Relaxed structures: GeBiSbTe4

Sheets with different numbers of (001) layers were taken from layered GeBiSbTe4, stacked as in the bulk. Indices refer to the conventional cell of the ordered crystal (P2/m). On the hexagonal axes of the simpler crystal in which Sb and Bi aren't told apart, (001) is of the type {0001}. Each sheet stands free in vacuum, and its atoms and in-plane lattice relaxed.

GeBiSbTe4 (P2/m), relaxed in rev-vdW-DF2 (VASP):
{"group": "P2/m", "cell": {"a": 7.499, "b": 4.324, "c": 13.976, "beta": 100.19}, "sites": [["Bi", "2m", 0.4253, 0, 0.2716], ["Ge", "1a", 0, 0, 0], ["Ge", "1e", 0.5, 0.5, 0], ["Sb", "2n", 0.0785, 0.5, 0.7294], ["Te", "2m", 0.1233, 0, 0.3953], ["Te", "2m", 0.2912, 0, 0.8782], ["Te", "2n", 0.2055, 0.5, 0.1216], ["Te", "2n", 0.3589, 0.5, 0.6]]}

A sheet of GeBiSbTe4 (P2/m), 1 layer, relaxed in rev-vdW-DF2 (VASP):
14
Lattice="4.2993 0 0 0 7.4599 0 0 0 24.0024" pbc="T T F"
Te 2.15 3.805 6.488
Te 0 7.39 6.531
Bi 0 2.494 8.235
Sb 2.15 6.204 8.252
Te 2.15 1.233 10.323
Te 0 4.981 10.313
Ge 0 0 12.001
Ge 2.15 3.73 12.001
Te 0 2.479 13.689
Te 2.15 6.227 13.68
Sb 2.15 1.256 15.75
Bi 0 4.966 15.767
Te 0 0.07 17.471
Te 2.15 3.655 17.514

A sheet of GeBiSbTe4 (P2/m), 2 layers, relaxed in rev-vdW-DF2 (VASP):
28
Lattice="4.3109 0 0 0 7.4804 0 0 0 37.7549" pbc="T T F"
Te 2.155 3.819 6.489
Te 0 7.412 6.534
Bi 0 2.511 8.231
Sb 2.155 6.23 8.247
Te 2.155 1.239 10.312
Te 0 4.996 10.306
Ge 0 0.018 11.983
Ge 2.155 3.755 11.979
Te 0 2.482 13.669
Te 2.155 6.247 13.662
Sb 2.155 1.265 15.718
Bi 0 4.982 15.734
Te 0 0.058 17.443
Te 2.155 3.678 17.506
Te 2.155 6.275 20.249
Te 0 2.414 20.312
Sb 2.155 1.207 22.037
Bi 0 4.97 22.021
Te 2.155 3.705 24.092
Te 0 7.47 24.086
Ge 0 2.454 25.772
Ge 2.155 6.197 25.776
Te 2.155 1.233 27.443
Te 0 4.957 27.449
Sb 2.155 3.722 29.508
Bi 0 7.441 29.524
Te 0 2.54 31.22
Te 2.155 6.133 31.266
